Relaxed structures: ZrPd2Ag

Films of ZrPd2Ag with (110) faces were cut to different thicknesses. Each has the bulk's composition, and bare surfaces. The in-plane lattice was held at the bulk's, and all atoms relaxed.

The (110) surface of ZrPd2Ag (P4/mmm), 4.8 Å film, relaxed in r2SCAN (VASP):
8
Lattice="5.7901 0 0 0 4.8736 0 0 0 15.4167" pbc="T T F"
Ag 2.895 2.437 6.312
Zr 0 2.437 6.505
Pd 1.435 0 6.708
Pd 4.355 0 6.708
Pd 1.435 2.437 8.708
Pd 4.355 2.437 8.708
Zr 0 0 8.912
Ag 2.895 0 9.105

The (110) surface of ZrPd2Ag (P4/mmm), 4.8 Å film, relaxed in PBEsol (VASP):
8
Lattice="5.7202 0 0 0 4.8335 0 0 0 15.4167" pbc="T T F"
Ag 2.86 2.417 6.316
Zr 0 2.417 6.497
Pd 1.421 0 6.724
Pd 4.299 0 6.724
Pd 1.421 2.417 8.692
Pd 4.299 2.417 8.692
Zr 0 0 8.919
Ag 2.86 0 9.101

The (110) surface of ZrPd2Ag (P4/mmm), 7.3 Å film, relaxed in r2SCAN (VASP):
12
Lattice="5.7901 0 0 0 4.8736 0 0 0 17.8335" pbc="T T F"
Zr 0 2.437 6.519
Ag 2.895 2.437 6.459
Pd 1.43 0 6.615
Pd 4.36 0 6.615
Zr 0 0 8.917
Ag 2.895 0 8.917
Pd 1.417 2.437 8.917
Pd 4.373 2.437 8.917
Pd 1.43 0 11.218
Pd 4.36 0 11.218
Zr 0 2.437 11.315
Ag 2.895 2.437 11.375

The (110) surface of ZrPd2Ag (P4/mmm), 7.3 Å film, relaxed in PBEsol (VASP):
12
Lattice="5.7202 0 0 0 4.8335 0 0 0 17.8335" pbc="T T F"
Zr 0 2.417 6.527
Ag 2.86 2.417 6.487
Pd 1.418 0 6.632
Pd 4.302 0 6.632
Zr 0 0 8.917
Ag 2.86 0 8.917
Pd 1.402 2.417 8.917
Pd 4.318 2.417 8.917
Pd 1.418 0 11.201
Pd 4.302 0 11.201
Zr 0 2.417 11.306
Ag 2.86 2.417 11.346

The (110) surface of ZrPd2Ag (P4/mmm), 9.7 Å film, relaxed in r2SCAN (VASP):
16
Lattice="5.7901 0 0 0 4.8736 0 0 0 20.2502" pbc="T T F"
Ag 2.895 2.437 6.309
Zr 0 2.437 6.442
Pd 1.46 0 6.695
Pd 4.33 0 6.695
Pd 1.426 2.437 8.744
Pd 4.365 2.437 8.744
Zr 0 0 8.924
Ag 2.895 0 9.12
Ag 2.895 2.437 11.13
Zr 0 2.437 11.326
Pd 1.426 0 11.507
Pd 4.365 0 11.507
Pd 1.46 2.437 13.555
Pd 4.33 2.437 13.555
Zr 0 0 13.808
Ag 2.895 0 13.941

The (110) surface of ZrPd2Ag (P4/mmm), 9.7 Å film, relaxed in PBEsol (VASP):
16
Lattice="5.7202 0 0 0 4.8335 0 0 0 20.2502" pbc="T T F"
Ag 2.86 2.417 6.335
Zr 0 2.417 6.452
Pd 1.447 0 6.73
Pd 4.273 0 6.73
Pd 1.412 2.417 8.739
Pd 4.308 2.417 8.739
Zr 0 0 8.944
Ag 2.86 0 9.143
Ag 2.86 2.417 11.107
Zr 0 2.417 11.306
Pd 1.412 0 11.511
Pd 4.308 0 11.511
Pd 1.447 2.417 13.52
Pd 4.273 2.417 13.52
Zr 0 0 13.798
Ag 2.86 0 13.915
